Relaxed structures: YOI

In a sheet of YOI, one O atom in 8 was replaced by N, F or Cl. All runs used one cell of 24 atoms, in which the atoms and the in-plane lattice relaxed.

A sheet of YOI, relaxed in PBEsol (VASP):
24
Lattice="7.7847 0 0 0 7.7847 0 0 0 18.9679" pbc="T T F"
I 1.946 0 6.514
I 5.839 0 6.514
I 1.946 3.892 6.514
I 5.839 3.892 6.514
Y 0 1.946 8.399
Y 3.892 1.946 8.399
Y 0 5.839 8.399
Y 3.892 5.839 8.399
O 0 0 9.484
O 3.892 0 9.484
O 1.946 1.946 9.484
O 5.839 1.946 9.484
O 0 3.892 9.484
O 3.892 3.892 9.484
O 1.946 5.839 9.484
O 5.839 5.839 9.484
Y 1.946 0 10.569
Y 5.839 0 10.569
Y 1.946 3.892 10.569
Y 5.839 3.892 10.569
I 0 1.946 12.454
I 3.892 1.946 12.454
I 0 5.839 12.454
I 3.892 5.839 12.454

N substituting for O in a sheet of YOI, 1 in 8, spin-polarized, relaxed in PBEsol (VASP):
24
Lattice="7.79 0 0 0 7.79 0 0 0 18.9679" pbc="T T F"
I 1.968 0 6.444
I 5.822 0 6.444
I 1.952 3.895 6.481
I 5.838 3.895 6.481
Y 0 1.924 8.426
Y 3.895 1.952 8.404
Y 3.895 5.838 8.404
Y 0 5.866 8.426
O 3.895 0 9.44
N 0 0 9.484
O 1.97 1.97 9.484
O 5.82 1.97 9.484
O 0 3.895 9.528
O 3.895 3.895 9.484
O 1.97 5.82 9.484
O 5.82 5.82 9.484
Y 1.924 0 10.542
Y 5.866 0 10.542
Y 1.952 3.895 10.564
Y 5.838 3.895 10.564
I 0 1.968 12.524
I 3.895 1.952 12.487
I 0 5.822 12.524
I 3.895 5.838 12.487

F substituting for O in a sheet of YOI, 1 in 8, spin-polarized, relaxed in PBEsol (VASP):
24
Lattice="7.7826 0 0 0 7.7826 0 0 0 18.9679" pbc="T T F"
I 1.947 3.891 6.51
I 5.835 3.891 6.51
I 1.932 0 6.551
I 5.851 0 6.551
Y 0 2.024 8.322
Y 0 5.759 8.322
Y 3.891 1.938 8.411
Y 3.891 5.845 8.411
O 0 3.891 9.44
F 0 0 9.484
O 3.891 0 9.527
O 1.909 1.909 9.484
O 5.874 1.909 9.484
O 3.891 3.891 9.484
O 1.909 5.874 9.484
O 5.874 5.874 9.484
Y 2.024 0 10.646
Y 5.759 0 10.646
Y 1.938 3.891 10.557
Y 5.845 3.891 10.557
I 0 1.932 12.417
I 0 5.851 12.417
I 3.891 1.947 12.458
I 3.891 5.835 12.458

Cl substituting for O in a sheet of YOI, 1 in 8, spin-polarized, relaxed in PBEsol (VASP):
24
Lattice="7.9072 0 0 0 7.9072 0 0 0 18.9679" pbc="T T F"
I 1.985 0 6.543
I 5.922 0 6.543
I 1.99 3.954 6.469
I 5.917 3.954 6.469
Y 0 2.183 8.226
Y 0 5.725 8.226
Y 3.954 1.975 8.437
Y 3.954 5.932 8.437
O 0 3.954 9.433
Cl 0 0 9.484
O 3.954 0 9.535
O 1.982 1.982 9.484
O 5.925 1.982 9.484
O 3.954 3.954 9.484
O 1.982 5.925 9.484
O 5.925 5.925 9.484
Y 1.975 3.954 10.531
Y 5.932 3.954 10.531
Y 2.183 0 10.742
Y 5.725 0 10.742
I 0 1.985 12.425
I 0 5.922 12.425
I 3.954 1.99 12.499
I 3.954 5.917 12.499
